Relaxed structures: ScPd7Ge2

The outermost plane of Pd on both faces of a (100) film of ScPd7Ge2 was replaced by Ni, Cu or Pt. The film has 40 atoms in its cell. They relaxed, at the in-plane lattice that an earlier step gave it.

A (100) film of ScPd7Ge2, about 8 Å thick (on the ordered crystal's own axes), relaxed in PBEsol:
40
Lattice="19.8204 0 0 0 3.9893 0 0 0 18.9839" pbc="T T F"
Ge 3.392 1.995 6.38
Ge 16.429 1.995 6.38
Pd 7.998 0 6.524
Pd 11.822 0 6.524
Pd 2.008 0 6.58
Pd 4.833 0 6.592
Pd 14.988 0 6.592
Pd 17.812 0 6.58
Pd 0 1.995 6.66
Sc 9.91 1.995 6.658
Ge 6.442 0 8.445
Ge 13.379 0 8.445
Sc 0 0 8.497
Pd 9.91 0 8.488
Pd 2.023 1.995 8.524
Pd 4.95 1.995 8.502
Pd 7.913 1.995 8.474
Pd 11.907 1.995 8.474
Pd 14.87 1.995 8.502
Pd 17.797 1.995 8.524
Pd 1.997 0 10.51
Pd 4.96 0 10.482
Pd 7.887 0 10.46
Pd 11.933 0 10.46
Pd 14.86 0 10.482
Pd 17.823 0 10.51
Pd 0 1.995 10.496
Ge 3.469 1.995 10.539
Sc 9.91 1.995 10.487
Ge 16.352 1.995 10.539
Sc 0 0 12.326
Pd 9.91 0 12.324
Pd 5.077 1.995 12.392
Pd 7.902 1.995 12.403
Pd 11.919 1.995 12.403
Pd 14.743 1.995 12.392
Pd 1.912 1.995 12.46
Pd 17.908 1.995 12.46
Ge 6.518 0 12.604
Ge 13.302 0 12.604

A (100) film of ScPd7Ge2, about 8 Å thick (on the ordered crystal's own axes), relaxed in r2SCAN:
40
Lattice="19.8204 0 0 0 3.9893 0 0 0 18.9839" pbc="T T F"
Ge 3.415 1.995 6.334
Ge 16.405 1.995 6.334
Pd 2.029 0 6.521
Pd 4.872 0 6.542
Pd 7.996 0 6.483
Pd 11.825 0 6.483
Pd 14.949 0 6.542
Pd 17.791 0 6.521
Pd 0 1.995 6.603
Sc 9.91 1.995 6.636
Ge 6.446 0 8.442
Ge 13.374 0 8.442
Sc 0 0 8.458
Pd 9.91 0 8.49
Pd 2.03 1.995 8.496
Pd 4.95 1.995 8.488
Pd 7.911 1.995 8.472
Pd 11.909 1.995 8.472
Pd 14.871 1.995 8.488
Pd 17.79 1.995 8.496
Pd 1.999 0 10.512
Pd 4.96 0 10.496
Pd 7.88 0 10.488
Pd 11.94 0 10.488
Pd 14.86 0 10.496
Pd 17.821 0 10.512
Pd 0 1.995 10.493
Ge 3.464 1.995 10.542
Sc 9.91 1.995 10.526
Ge 16.356 1.995 10.542
Sc 0 0 12.348
Pd 9.91 0 12.381
Pd 5.039 1.995 12.441
Pd 14.782 1.995 12.441
Pd 1.914 1.995 12.5
Pd 7.881 1.995 12.463
Pd 11.939 1.995 12.463
Pd 17.906 1.995 12.5
Ge 6.495 0 12.65
Ge 13.325 0 12.65

A (100) film of ScPd7Ge2, about 8 Å thick (on the ordered crystal's own axes), with Ni for the outermost Pd, relaxed in PBEsol (doubtful: the cells may differ in a second way, such as a distortion that only some of them made, so their differences needn't come from the stated change):
40
Lattice="19.8204 0 0 0 3.9893 0 0 0 19.2259" pbc="T T F"
Sc 9.91 1.995 6.228
Ni 7.944 0 6.467
Ni 11.876 0 6.467
Ge 2.566 1.995 6.956
Ge 17.254 1.995 6.956
Ni 1.269 0 7.279
Ni 18.552 0 7.279
Ni 0 1.995 7.441
Ni 3.704 0 7.469
Ni 16.117 0 7.469
Pd 9.91 0 7.947
Pd 7.725 1.995 7.98
Pd 12.096 1.995 7.98
Ge 6.12 0 8.053
Ge 13.7 0 8.053
Pd 4.762 1.995 8.688
Pd 15.059 1.995 8.688
Pd 1.995 1.995 9.324
Pd 17.826 1.995 9.324
Sc 0 0 9.452
Sc 9.91 1.995 9.774
Pd 7.915 0 9.902
Pd 11.905 0 9.902
Pd 5.149 0 10.538
Pd 14.672 0 10.538
Pd 2.185 0 11.246
Pd 17.635 0 11.246
Ge 3.79 1.995 11.173
Ge 16.03 1.995 11.173
Pd 0 1.995 11.279
Ni 9.91 0 11.785
Ni 6.206 1.995 11.757
Ni 13.614 1.995 11.757
Ni 8.641 1.995 11.947
Ni 11.179 1.995 11.947
Ge 7.344 0 12.27
Ge 12.476 0 12.27
Ni 1.966 1.995 12.759
Ni 17.854 1.995 12.759
Sc 0 0 12.998

A (100) film of ScPd7Ge2, about 8 Å thick (on the ordered crystal's own axes), with Ni for the outermost Pd, relaxed in r2SCAN (doubtful: the cells may differ in a second way, such as a distortion that only some of them made, so their differences needn't come from the stated change):
40
Lattice="19.8204 0 0 0 3.9893 0 0 0 19.2259" pbc="T T F"
Sc 9.91 1.995 6.134
Ni 7.907 0 6.402
Ni 11.913 0 6.402
Ge 2.556 1.995 6.955
Ge 17.264 1.995 6.955
Ni 1.281 0 7.306
Ni 3.755 0 7.316
Ni 16.065 0 7.316
Ni 18.54 0 7.306
Ni 0 1.995 7.452
Pd 9.91 0 7.853
Pd 7.721 1.995 7.922
Pd 12.099 1.995 7.922
Ge 6.111 0 8.047
Ge 13.709 0 8.047
Pd 4.732 1.995 8.66
Pd 15.089 1.995 8.66
Pd 1.969 1.995 9.347
Pd 17.852 1.995 9.347
Sc 0 0 9.496
Sc 9.91 1.995 9.73
Pd 7.941 0 9.879
Pd 11.879 0 9.879
Pd 5.179 0 10.566
Pd 14.642 0 10.566
Ge 3.799 1.995 11.179
Ge 16.021 1.995 11.179
Pd 2.189 0 11.304
Pd 17.631 0 11.304
Pd 0 1.995 11.373
Ni 9.91 0 11.774
Ni 6.155 1.995 11.91
Ni 8.63 1.995 11.92
Ni 11.191 1.995 11.92
Ni 13.666 1.995 11.91
Ge 7.354 0 12.271
Ge 12.466 0 12.271
Ni 2.003 1.995 12.824
Ni 17.818 1.995 12.824
Sc 0 0 13.092

A (100) film of ScPd7Ge2, about 8 Å thick (on the ordered crystal's own axes), with Cu for the outermost Pd, relaxed in PBEsol (doubtful: the cells may differ in a second way, such as a distortion that only some of them made, so their differences needn't come from the stated change):
40
Lattice="19.8204 0 0 0 3.9893 0 0 0 19.2259" pbc="T T F"
Sc 9.91 1.995 6.227
Cu 7.93 0 6.351
Cu 11.891 0 6.351
Ge 2.712 1.995 6.901
Ge 17.108 1.995 6.901
Cu 1.281 0 6.974
Cu 18.54 0 6.974
Cu 0 1.995 7.377
Pd 9.91 0 7.931
Pd 7.785 1.995 7.93
Pd 12.035 1.995 7.93
Ge 6.196 0 8.144
Ge 13.624 0 8.144
Cu 3.317 0 8.348
Cu 16.504 0 8.348
Pd 4.873 1.995 8.623
Pd 14.948 1.995 8.623
Pd 1.951 1.995 9.304
Pd 17.869 1.995 9.304
Sc 0 0 9.369
Pd 7.959 0 9.922
Pd 11.861 0 9.922
Sc 9.91 1.995 9.857
Pd 5.038 0 10.603
Pd 14.783 0 10.603
Cu 6.593 1.995 10.878
Cu 13.227 1.995 10.878
Ge 3.714 1.995 11.082
Ge 16.106 1.995 11.082
Pd 2.125 0 11.296
Pd 17.696 0 11.296
Pd 0 1.995 11.295
Cu 9.91 0 11.849
Ge 7.198 0 12.325
Ge 12.622 0 12.325
Cu 8.63 1.995 12.252
Cu 11.191 1.995 12.252
Cu 1.98 1.995 12.875
Cu 17.84 1.995 12.875
Sc 0 0 12.999

A (100) film of ScPd7Ge2, about 8 Å thick (on the ordered crystal's own axes), with Cu for the outermost Pd, relaxed in r2SCAN (doubtful: the cells may differ in a second way, such as a distortion that only some of them made, so their differences needn't come from the stated change):
40
Lattice="19.8204 0 0 0 3.9893 0 0 0 19.2259" pbc="T T F"
Sc 9.91 1.995 6.307
Cu 7.939 0 6.419
Cu 11.882 0 6.419
Ge 2.655 1.995 6.714
Ge 17.165 1.995 6.714
Cu 1.263 0 6.787
Cu 18.557 0 6.787
Cu 0 1.995 7.246
Cu 3.4 0 7.97
Pd 9.91 0 8.048
Cu 16.421 0 7.97
Pd 7.786 1.995 8.013
Pd 12.034 1.995 8.013
Ge 6.212 0 8.217
Ge 13.609 0 8.217
Pd 4.85 1.995 8.621
Pd 14.97 1.995 8.621
Sc 0 0 9.235
Pd 1.991 1.995 9.16
Pd 17.83 1.995 9.16
Sc 9.91 1.995 9.991
Pd 7.92 0 10.066
Pd 11.901 0 10.066
Pd 5.06 0 10.605
Pd 14.76 0 10.605
Ge 3.698 1.995 11.009
Ge 16.122 1.995 11.009
Pd 2.124 0 11.213
Pd 17.696 0 11.213
Pd 0 1.995 11.178
Cu 6.51 1.995 11.256
Cu 13.31 1.995 11.256
Cu 9.91 0 11.98
Cu 8.647 1.995 12.439
Cu 11.174 1.995 12.439
Ge 7.255 0 12.511
Ge 12.565 0 12.511
Cu 1.971 1.995 12.807
Cu 17.849 1.995 12.807
Sc 0 0 12.919

A (100) film of ScPd7Ge2, about 8 Å thick (on the ordered crystal's own axes), with Pt for the outermost Pd, relaxed in PBEsol:
40
Lattice="19.8204 0 0 0 3.9893 0 0 0 19.2259" pbc="T T F"
Ge 3.411 1.995 6.412
Ge 16.409 1.995 6.412
Pt 1.984 0 6.709
Pt 4.836 0 6.711
Pt 7.957 0 6.652
Pt 11.864 0 6.652
Pt 14.984 0 6.711
Pt 17.836 0 6.709
Sc 9.91 1.995 6.674
Pt 0 1.995 6.791
Sc 0 0 8.612
Ge 6.431 0 8.58
Pd 9.91 0 8.567
Ge 13.389 0 8.58
Pd 4.939 1.995 8.618
Pd 7.925 1.995 8.589
Pd 11.896 1.995 8.589
Pd 14.882 1.995 8.618
Pd 2.023 1.995 8.656
Pd 17.797 1.995 8.656
Pd 1.986 0 10.637
Pd 4.972 0 10.608
Pd 7.887 0 10.57
Pd 11.933 0 10.57
Pd 14.849 0 10.608
Pd 17.835 0 10.637
Ge 3.479 1.995 10.646
Sc 9.91 1.995 10.613
Ge 16.342 1.995 10.646
Pd 0 1.995 10.659
Pt 9.91 0 12.435
Pt 5.074 1.995 12.515
Pt 7.926 1.995 12.517
Pt 11.895 1.995 12.517
Pt 14.747 1.995 12.515
Sc 0 0 12.552
Pt 1.953 1.995 12.574
Pt 17.867 1.995 12.574
Ge 6.499 0 12.814
Ge 13.321 0 12.814

A (100) film of ScPd7Ge2, about 8 Å thick (on the ordered crystal's own axes), with Pt for the outermost Pd, relaxed in r2SCAN:
40
Lattice="19.8204 0 0 0 3.9893 0 0 0 19.2259" pbc="T T F"
Ge 3.447 1.995 6.364
Ge 16.374 1.995 6.364
Pt 7.943 0 6.618
Pt 11.878 0 6.618
Sc 9.91 1.995 6.648
Pt 2.021 0 6.652
Pt 4.885 0 6.662
Pt 14.935 0 6.662
Pt 17.8 0 6.652
Pt 0 1.995 6.737
Sc 0 0 8.552
Ge 6.437 0 8.575
Pd 9.91 0 8.569
Ge 13.384 0 8.575
Pd 2.029 1.995 8.633
Pd 4.94 1.995 8.606
Pd 7.926 1.995 8.595
Pd 11.894 1.995 8.595
Pd 14.88 1.995 8.606
Pd 17.791 1.995 8.633
Pd 1.984 0 10.631
Pd 4.97 0 10.619
Pd 7.881 0 10.593
Pd 11.939 0 10.593
Pd 14.85 0 10.619
Pd 17.837 0 10.631
Pd 0 1.995 10.657
Ge 3.473 1.995 10.651
Sc 9.91 1.995 10.674
Ge 16.347 1.995 10.651
Pt 9.91 0 12.489
Sc 0 0 12.577
Pt 1.968 1.995 12.608
Pt 5.025 1.995 12.564
Pt 7.889 1.995 12.574
Pt 11.931 1.995 12.574
Pt 14.795 1.995 12.564
Pt 17.853 1.995 12.608
Ge 6.463 0 12.862
Ge 13.357 0 12.862
